C8H9ClN2O3 (P-1)

This crystal was modelled from C8H9BrN2O3 (P-1) by replacing Br by Cl.

Method
We optimised the atoms and lattice with plane-wave HSE06+D3 in VASP, keeping the symmetry. For comparison we relaxed it with r2SCAN+D3(BJ) (our DFT code).

Computing times, on virtual CPUs of a shared AMD EPYC server
Method | k-points | One run
HSE06+D3 (VASP) | 2×2×2 | not given
r2SCAN+D3(BJ) (our DFT code) | 3×3×3 | 1.7 min on 1 CPU
SCAN+rVV10 (VASP) | 3×3×3 | not given
r2SCAN+D4 (our DFT code) | 3×3×3 | 51 s on 1 CPU
HSE03+SOC (our DFT code) | 2×2×2 | 2.8 min on 4 CPUs
One run is the wall time to compute the 46-atom cell from scratch, at fixed geometry with those k-points, plus any analysis of its bands, orbitals and charges, which differs between methods. Semilocal runs correct the energies, forces and stresses of HSE06+D3 (VASP) and HSE03+SOC (our DFT code) for a coarse k-mesh, and a single run's time leaves them out.

The formation energy's elemental references include diamond-cubic C. HSE06+D3 (VASP): In tests on layered crystals, this functional mostly had a layer's own lattice within 1%, but put the layers 2 to 3% too far apart. The HSE06+D3 k-mesh is coarse, which can put its gap about 0.05 eV off.

Properties
Method | Band gap (eV) | Formation energy (eV/atom) | Volume per atom (Å³)
HSE06+D3 | 4.35 | n/a | 10.27
r2SCAN+D3(BJ) | 3.49 | −0.400 | 10.14

In HSE06+D3 the gap is nearly direct; the valence edge is mainly C p; the conduction edge is mainly C p and N p. The machine-learned potential SevenNet-0+D3(BJ) has no result, as it relaxes the crystal to another structure.

Structure
The crystal is triclinic, P-1 (No. 2), with a = 7.708 Å, b = 8.040 Å, c = 9.098 Å, α = 112.0°, β = 102.2°, γ = 105.3°. Its sites are H 2i (0.142, 0.454, 0.186), 2i (0.261, 0.093, 0.550), 2i (0.166, 0.712, 0.089), 2i (0.402, 0.150, 0.356), 2i (0.052, 0.364, 0.403), 2i (0.381, 0.010, 0.829), 2i (0.850, 0.089, 0.325), 2i (0.206, 0.122, 0.995), 2i (0.690, 0.679, 0.035); C 2i (0.397, 0.676, 0.381), 2i (0.534, 0.268, 0.448), 2i (0.672, 0.392, 0.417), 2i (0.181, 0.480, 0.431), 2i (0.471, 0.749, 0.273), 2i (0.270, 0.046, 0.765), 2i (0.208, 0.171, 0.898), 2i (0.012, 0.171, 0.833); N 2i (0.225, 0.523, 0.311), 2i (0.346, 0.135, 0.669); O 2i (0.362, 0.700, 0.127), 2i (0.034, 0.716, 0.046), 2i (0.095, 0.924, 0.314); Cl 2i (0.665, 0.382, 0.226).